KAlTe2 (Amm2)

This crystal was derived from LiAlTe2 (Amm2; itself made from SnSe by substitution) by replacing Li by Ag, then replacing Ag by K.

Structure relaxed by PBE+D3(BJ) in a DFT program.

Computing times, on virtual CPUs of a shared Intel Xeon (Granite Rapids) server
Method | k-points | One run
PBE+D3(BJ) | 9×10×10 | 2.2 min on 1 CPU
r2SCAN+rVV10 | 9×10×10 | 98 s on 1 CPU
One run is the wall time to compute the 4-atom cell from scratch, at fixed geometry with those k-points, plus any analysis of its bands, orbitals and charges, which differs between methods.

An atom moved by 1.6 Å as the cell relaxed, so its bonds may not be those that it was built with. The density of states is a broadened average over interpolated bands, and can be 20% or more from the value at the Fermi level itself. PBE+D3(BJ): This metal's phonons change too much with the k-mesh or smearing to give. The Fermi velocity is from interpolated bands, which at times puts it 10 to 20% too low.

The crystal is orthorhombic (Amm2). Its primitive cell in extended XYZ format, in Å:
4
Lattice="3.8864 0 0 0 1.9537 8.2297 0 -1.9537 8.2297" pbc="T T T"
K 1.943 0 1.173
Al 0 0 13.909
Te 0 0 11.359
Te 1.943 0 6.477

Property | PBE+D3(BJ)
Formation energy (eV/atom) | −0.466
Volume per atom (Å³) | 31.24
Density of states at E_F (states/eV per atom) | 0.43
Mean Fermi velocity (10⁵ m/s) | 6.0

It has no band gap in PBE+D3(BJ), and the states at the Fermi level are mainly Te p.

At 0 K, PBE+D3(BJ) finds almost no stiffness against one strain.